Relaxed structures: CoNi2

The outermost plane of Ni on both faces of a (0001) film of CoNi2 was replaced by Fe, Cu or Pt. The film has 6 atoms in its cell. They relaxed, at the in-plane lattice that an earlier step gave it.

A (0001) film of CoNi2, about 12 Å thick ({111} on the underlying cubic axes), spin-polarized, relaxed in BLYP (SIESTA):
6
Lattice="2.4521 0 0 -1.2261 2.1236 0 0 0 22.9838" pbc="T T F"
Ni 0 1.416 6.303
Co 0 0 8.35
Ni 1.226 0.708 10.432
Ni 0 1.416 12.552
Co 0 0 14.634
Ni 1.226 0.708 16.681

A (0001) film of CoNi2, about 12 Å thick ({111} on the underlying cubic axes), with Fe for the outermost Ni, spin-polarized, relaxed in PBEsol (VASP):
6
Lattice="2.4521 0 0 -1.2261 2.1236 0 0 0 22.9671" pbc="T T F"
Fe 0 1.416 6.437
Co 0 0 8.483
Ni 1.226 0.708 10.473
Ni 0 1.416 12.494
Co 0 0 14.484
Fe 1.226 0.708 16.53

A (0001) film of CoNi2, about 12 Å thick ({111} on the underlying cubic axes), with Fe for the outermost Ni, spin-polarized, relaxed in BLYP (SIESTA):
6
Lattice="2.4521 0 0 -1.2261 2.1236 0 0 0 22.9671" pbc="T T F"
Fe 0 1.416 6.168
Co 0 0 8.336
Ni 1.226 0.708 10.424
Ni 0 1.416 12.543
Co 0 0 14.631
Fe 1.226 0.708 16.799

A (0001) film of CoNi2, about 12 Å thick ({111} on the underlying cubic axes), with Cu for the outermost Ni, spin-polarized, relaxed in BLYP (SIESTA):
6
Lattice="2.4521 0 0 -1.2261 2.1236 0 0 0 22.9671" pbc="T T F"
Cu 0 1.416 6.16
Co 0 0 8.369
Ni 1.226 0.708 10.421
Ni 0 1.416 12.546
Co 0 0 14.598
Cu 1.226 0.708 16.807

A (0001) film of CoNi2, about 12 Å thick ({111} on the underlying cubic axes), with Pt for the outermost Ni, spin-polarized, relaxed in BLYP (SIESTA):
6
Lattice="2.4521 0 0 -1.2261 2.1236 0 0 0 22.9671" pbc="T T F"
Pt 0 1.416 5.962
Co 0 0 8.371
Ni 1.226 0.708 10.42
Ni 0 1.416 12.548
Co 0 0 14.596
Pt 1.226 0.708 17.005
